Tetragonal MnAgAl2 from first principles

MnAgAl2 was built from MnNiAl2 (P4/mmm) by replacing Ni by Ag.

Structure relaxed by PBE in the program VASP. Also run on that structure: r2SCAN (our DFT code). Relaxed separately: the machine-learned potential MACE-MPA-0.

Computing times, on virtual CPUs of a shared Intel Xeon (Granite Rapids) server
Method | k-points | One run
PBE (VASP) | 13×13×6 | not given
r2SCAN (our DFT code) | 13×13×6 | 89 s on 1 CPU
MACE-MPA-0 | n/a | under 1 s on 1 CPU
One run is the wall time to compute the 4-atom cell from scratch, at fixed geometry with those k-points, plus any analysis of its bands, orbitals and charges, which differs between methods.

The density of states is a broadened average over interpolated bands, and can be 20% or more from the value at the Fermi level itself. The formation energy's elemental references include antiferromagnetic fcc Mn. The Fermi velocity is from interpolated bands, which at times puts it 10 to 20% too low. Bulk MnAgAl2 was computed with parallel spins. At its relaxed geometry under PBE, the lower of two antiparallel starts ends within 15 meV per magnetic atom, so the true order is left open.

{"space_group": "P4/mmm (No. 123)", "abc_angstrom": [2.8, 2.8, 7.576], "angles": [90, 90, 90], "sites": [["Al", "2g", 0, 0, 0.2188], ["Mn", "1c", 0.5, 0.5, 0], ["Ag", "1d", 0.5, 0.5, 0.5]]}

At 0 K, MACE-MPA-0 finds no imaginary vibration in a supercell of 64 atoms.

Property | Method and value
Formation energy (eV/atom) | PBE gives −0.181, MACE-MPA-0 gives −0.177
Spin moment per atom (μB) | PBE gives 0.51, r2SCAN gives 0.67
Volume per atom (Å³) | PBE gives 14.84, MACE-MPA-0 gives 14.74
Bulk modulus (GPa) | MACE-MPA-0 gives 111
Density of states at E_F (states/eV per atom) | PBE gives 0.46, r2SCAN gives 0.36
Mean Fermi velocity (10⁵ m/s) | PBE gives 4.3, r2SCAN gives 6.0

It has no band gap in PBE, and the states at the Fermi level are mainly Mn d.